Relaxed structures: MgAg2Cd

Films of MgAg2Cd with (110) faces were cut to different thicknesses. Each has the bulk's composition, and bare surfaces. The in-plane lattice was held at the bulk's, and all atoms relaxed.

MgAg2Cd (Fm-3m), relaxed in LDA (SIESTA):
{"group": "Fm-3m", "cell": {"a": 6.508}, "sites": [["Ag", "8c", 0.25, 0.25, 0.25], ["Cd", "4b", 0, 0, 0.5], ["Mg", "4a", 0, 0, 0]]}

The (110) surface of MgAg2Cd (Fm-3m), 4.7 Å film, relaxed in PBEsol (VASP):
8
Lattice="4.6566 0 0 0 6.5854 0 0 0 15.3286" pbc="T T F"
Cd 2.328 0 6.378
Mg 2.328 3.293 6.408
Ag 0 1.628 6.628
Ag 0 4.958 6.628
Ag 2.328 1.665 8.701
Ag 2.328 4.92 8.701
Mg 0 0 8.921
Cd 0 3.293 8.951

The (110) surface of MgAg2Cd (Fm-3m), 4.7 Å film, relaxed in LDA (SIESTA):
8
Lattice="4.6021 0 0 0 6.5083 0 0 0 15.3286" pbc="T T F"
Cd 2.301 0 6.404
Mg 2.301 3.254 6.395
Ag 0 1.604 6.632
Ag 0 4.904 6.632
Ag 2.301 1.65 8.696
Ag 2.301 4.858 8.696
Mg 0 0 8.934
Cd 0 3.254 8.925

The (110) surface of MgAg2Cd (Fm-3m), 7.0 Å film, relaxed in PBEsol (VASP):
12
Lattice="4.6566 0 0 0 6.5854 0 0 0 17.6573" pbc="T T F"
Cd 2.328 0 6.386
Mg 2.328 3.293 6.436
Ag 0 1.626 6.534
Ag 0 4.96 6.534
Mg 0 0 8.829
Ag 2.328 1.636 8.829
Cd 0 3.293 8.829
Ag 2.328 4.95 8.829
Ag 0 1.626 11.123
Ag 0 4.96 11.123
Mg 2.328 3.293 11.221
Cd 2.328 0 11.272

The (110) surface of MgAg2Cd (Fm-3m), 7.0 Å film, relaxed in LDA (SIESTA):
12
Lattice="4.6021 0 0 0 6.5083 0 0 0 17.6573" pbc="T T F"
Cd 2.301 0 6.449
Mg 2.301 3.254 6.435
Ag 0 1.611 6.572
Ag 0 4.898 6.572
Mg 0 0 8.829
Ag 2.301 1.635 8.829
Cd 0 3.254 8.829
Ag 2.301 4.873 8.829
Ag 0 1.611 11.085
Ag 0 4.898 11.085
Cd 2.301 0 11.208
Mg 2.301 3.254 11.223

The (110) surface of MgAg2Cd (Fm-3m), 9.3 Å film, relaxed in PBEsol (VASP):
16
Lattice="4.6566 0 0 0 6.5854 0 0 0 19.9859" pbc="T T F"
Cd 2.328 0 6.266
Mg 2.328 3.293 6.378
Ag 0 1.57 6.634
Ag 0 5.015 6.634
Ag 2.328 1.621 8.679
Ag 2.328 4.965 8.679
Cd 0 3.293 8.898
Mg 0 0 8.981
Mg 2.328 3.293 11.004
Cd 2.328 0 11.088
Ag 0 1.672 11.307
Ag 0 4.913 11.307
Ag 2.328 1.723 13.352
Ag 2.328 4.863 13.352
Mg 0 0 13.608
Cd 0 3.293 13.72

The (110) surface of MgAg2Cd (Fm-3m), 9.3 Å film, relaxed in LDA (SIESTA):
16
Lattice="4.6021 0 0 0 6.5083 0 0 0 19.9859" pbc="T T F"
Cd 2.301 0 6.408
Mg 2.301 3.254 6.425
Ag 0 1.588 6.641
Ag 0 4.92 6.641
Ag 2.301 1.626 8.771
Ag 2.301 4.882 8.771
Mg 0 0 8.916
Cd 0 3.254 8.892
Cd 2.301 0 11.093
Mg 2.301 3.254 11.07
Ag 0 1.628 11.215
Ag 0 4.88 11.215
Ag 2.301 1.666 13.345
Ag 2.301 4.843 13.345
Mg 0 0 13.561
Cd 0 3.254 13.578
